Crystal record: DyIrAl2 (Cmcm)

DyIrAl2 was built from DyNiAl2 (Cmcm) by replacing Ni by Ir.

How was it computed?
Our DFT code relaxed the cell in PBEsol, with our DFT code's soft PAW datasets, plane waves to 420 eV, Gaussian smearing of 0.1 eV. That geometry also served for the hybrid HSE06 (our DFT code). A copy was also relaxed with the machine-learned potential MACE-MPA-0.

Computing times, on virtual CPUs of a shared AMD EPYC server
Method | k-points | One run
PBEsol (our DFT code) | 10×10×5 | 2 min on 2 CPUs
r2SCAN (VASP) | 10×10×5 | not given
HSE06 (our DFT code) | 8×8×4 | 15 min on 12 CPUs
MACE-MPA-0 | n/a | under 1 s on 1 CPU
One run is the wall time to compute the 8-atom cell from scratch, at fixed geometry with those k-points, plus any analysis of its bands, orbitals and charges, which differs between methods.

PBEsol: Without U the 4f levels lie too near the Fermi level. HSE06: An open 4f shell can settle in one of several states, which need not be the lowest. HSE06 tends to make a metal's bands too wide and its moments too large, so a GGA is often nearer to measurement. Bulk DyIrAl2 was computed with parallel spins. At its relaxed geometry under PBEsol, the lower of two antiparallel starts ends about 20 meV per magnetic atom lower, so the moment, gap and stability given are not the ground state's.

Where are the atoms?
The crystal is orthorhombic (Cmcm). Its primitive cell in extended XYZ format, in Å:
8
Lattice="2.0752 -4.9673 0 2.0752 4.9673 0 0 0 7.1864" pbc="T T T"
Al 2.075 -1.524 0.398
Al 2.075 1.524 6.788
Al 2.075 1.524 3.991
Al 2.075 -1.524 3.195
Ir 2.075 2.823 1.797
Ir 2.075 -2.823 5.39
Dy 2.075 -4.312 1.797
Dy 2.075 4.312 5.39

What does the calculation predict?
Method | Formation energy (eV/atom) | Spin moment per atom (μB) | Volume per atom (Å³) | Bulk modulus (GPa)
PBEsol | −0.809 | 1.21 | 18.52 | n/a
HSE06 | n/a | 1.35 | n/a | n/a
MACE-MPA-0 | −0.851 | n/a | 19.09 | 95

It has no band gap in PBEsol, and the states at the Fermi level are mainly Dy f. It has none in HSE06 either.

What is known of its stability?
At 0 K, MACE-MPA-0 finds no imaginary vibration in a supercell of 64 atoms.